Relaxed structures: CoAl

The amount of Cu in CoAl was varied, by putting it in place of one Co atom (site 2 of 4) in cells of 32 and 8 atoms. In each cell the atoms and the lattice relaxed.

CoAl (P3m1), spin-polarized, relaxed in PBEsol (Quantum ESPRESSO):
{"group": "P3m1", "cell": {"a": 2.658, "c": 16.356}, "sites": [["Al", "1a", 0, 0, 0.2741], ["Al", "1a", 0, 0, 0.7435], ["Al", "1a", 0, 0, 0.9752], ["Al", "1b", "1/3", "2/3", 0.1251], ["Co", "1a", 0, 0, 0.5074], ["Co", "1b", "1/3", "2/3", 0.6218], ["Co", "1c", "2/3", "1/3", 0.3928], ["Co", "1c", "2/3", "1/3", 0.8601]]}

CoAl (P3m1), spin-polarized, relaxed in r2SCAN (GPAW):
{"group": "P3m1", "cell": {"a": 2.669, "c": 16.636}, "sites": [["Al", "1a", 0, 0, 0.2691], ["Al", "1a", 0, 0, 0.7473], ["Al", "1a", 0, 0, 0.9771], ["Al", "1b", "1/3", "2/3", 0.1239], ["Co", "1a", 0, 0, 0.5063], ["Co", "1b", "1/3", "2/3", 0.6225], ["Co", "1c", "2/3", "1/3", 0.3912], ["Co", "1c", "2/3", "1/3", 0.8625]]}

CoAl (P3m1), spin-polarized, relaxed in MS-PBEl (VASP):
{"group": "P3m1", "cell": {"a": 2.68, "c": 16.761}, "sites": [["Al", "1a", 0, 0, 0.2712], ["Al", "1a", 0, 0, 0.7469], ["Al", "1a", 0, 0, 0.9741], ["Al", "1b", "1/3", "2/3", 0.1239], ["Co", "1a", 0, 0, 0.5076], ["Co", "1b", "1/3", "2/3", 0.6237], ["Co", "1c", "2/3", "1/3", 0.3921], ["Co", "1c", "2/3", "1/3", 0.8606]]}

CoAl (P3m1), spin-polarized, relaxed in BLYP (SIESTA):
{"group": "P3m1", "cell": {"a": 2.741, "c": 16.715}, "sites": [["Al", "1a", 0, 0, 0.2763], ["Al", "1a", 0, 0, 0.7432], ["Al", "1a", 0, 0, 0.9721], ["Al", "1b", "1/3", "2/3", 0.125], ["Co", "1a", 0, 0, 0.5084], ["Co", "1b", "1/3", "2/3", 0.6232], ["Co", "1c", "2/3", "1/3", 0.3934], ["Co", "1c", "2/3", "1/3", 0.8583]]}

Cu substituting for Co (site 2 of 4) in CoAl (P3m1), 25% Cu, spin-polarized, relaxed in PBEsol (Quantum ESPRESSO):
8
Lattice="2.6714 0 0 -1.3357 2.3135 0 0 0 16.3493" pbc="T T T"
Al 0 1.542 2.045
Al 0 0 4.472
Co 1.336 0.771 6.342
Cu 0 0 8.287
Co 0 1.542 10.231
Al 0 0 12.171
Co 1.336 0.771 14.074
Al 0 0 15.951

Cu substituting for Co (site 2 of 4) in CoAl (P3m1), 25% Cu, spin-polarized, relaxed in r2SCAN (GPAW) (doubtful):
8
Lattice="2.6908 0 0 -1.3454 2.3303 0 0 0 16.4591" pbc="T T T"
Al 0 1.554 2.041
Al 0 0 4.43
Co 1.345 0.777 6.327
Cu 0 0 8.321
Co 0 1.554 10.325
Al 0 0 12.297
Co 1.345 0.777 14.221
Al 0 0 16.106

Cu substituting for Co (site 2 of 4) in CoAl (P3m1), 25% Cu, spin-polarized, relaxed in MS-PBEl (VASP) (doubtful):
8
Lattice="2.7028 0 0 -1.3514 2.3407 0 0 0 16.4987" pbc="T T T"
Al 0 1.56 2.045
Al 0 0 4.473
Co 1.351 0.78 6.375
Cu 0 0 8.353
Co 0 1.56 10.348
Al 0 0 12.318
Co 1.351 0.78 14.229
Al 0 0 16.103
